Crystal record: CaYIr2Ga (Imm2)

The starting structure is a calculated one from the Open Quantum Materials Database.

Method
The geometry is from r2SCAN (our DFT code, 500 eV cutoff) under symmetry constraints. Values from the hybrid HSE06 (our DFT code), PBEsol (our DFT code) and the machine-learned potential PET-MAD-S 1.6 follow a separate relaxation.

Computing times, on virtual CPUs of a shared AMD EPYC server
Method | k-points | One run
r2SCAN (our DFT code) | 11×11×11 | 2.7 min on 1 CPU
r2SCAN (VASP) | 11×11×11 | not given
PBEsol (our DFT code) | 11×11×11 | 97 s on 1 CPU
SCAN (VASP) | 11×11×11 | not given
OFR2 (VASP) | 11×11×11 | not given
HSE06 (our DFT code) | 9×9×9 | 70 s on 8 CPUs
HISS (our DFT code) | 9×9×9 | 69 s on 8 CPUs
PET-MAD-S 1.6 | n/a | under 1 s on 1 CPU
One run is the wall time to compute the 5-atom cell from scratch, at fixed geometry with those k-points, plus any analysis of its bands, orbitals and charges, which differs between methods.

HSE06 tends to make a metal's bands too wide and its moments too large, so a GGA is often nearer to measurement. The density of states is a broadened average over interpolated bands, and can be 20% or more from the value at the Fermi level itself. The k-mesh alone can make changes of about 3% in the density of states, so its trend here is hardly resolved.

Properties
Property | r2SCAN | HSE06 | PBEsol | PET-MAD-S 1.6
Formation energy (eV/atom) | −0.794 | −0.794 | −0.685 | −0.796
Volume per atom (Å³) | 20.16 | 20.15 | 19.73 | 20.18
Bulk modulus (GPa) | n/a | 115 | 118 | 110
Density of states at E_F (states/eV per atom) | 0.52 | 0.43 | 0.54 | n/a
Shear modulus (GPa) | n/a | 46 | 45 | 44
Debye temperature from elasticity (K) | n/a | 267 | 266 | 262
Highest phonon at Γ (cm⁻¹) | 230 | 235 | 233 | 228

It has no band gap in r2SCAN. It has none in HSE06 or HISS either.

Stability
At 0 K, r2SCAN finds no imaginary vibration at the zone centre.

Structure
The crystal is orthorhombic (Imm2). Its primitive cell in fractional coordinates:
a, b, c = 5.577, 5.577, 5.577 Å; α, β, γ = 137.51°, 117.71°, 78.32°
Ca 0.999 0.999 0
Ga 0.2948 0.7948 0.5
Y 0.5945 0.5945 0
Ir 0.5618 0.2922 0.2696
Ir 0.0226 0.2922 0.7304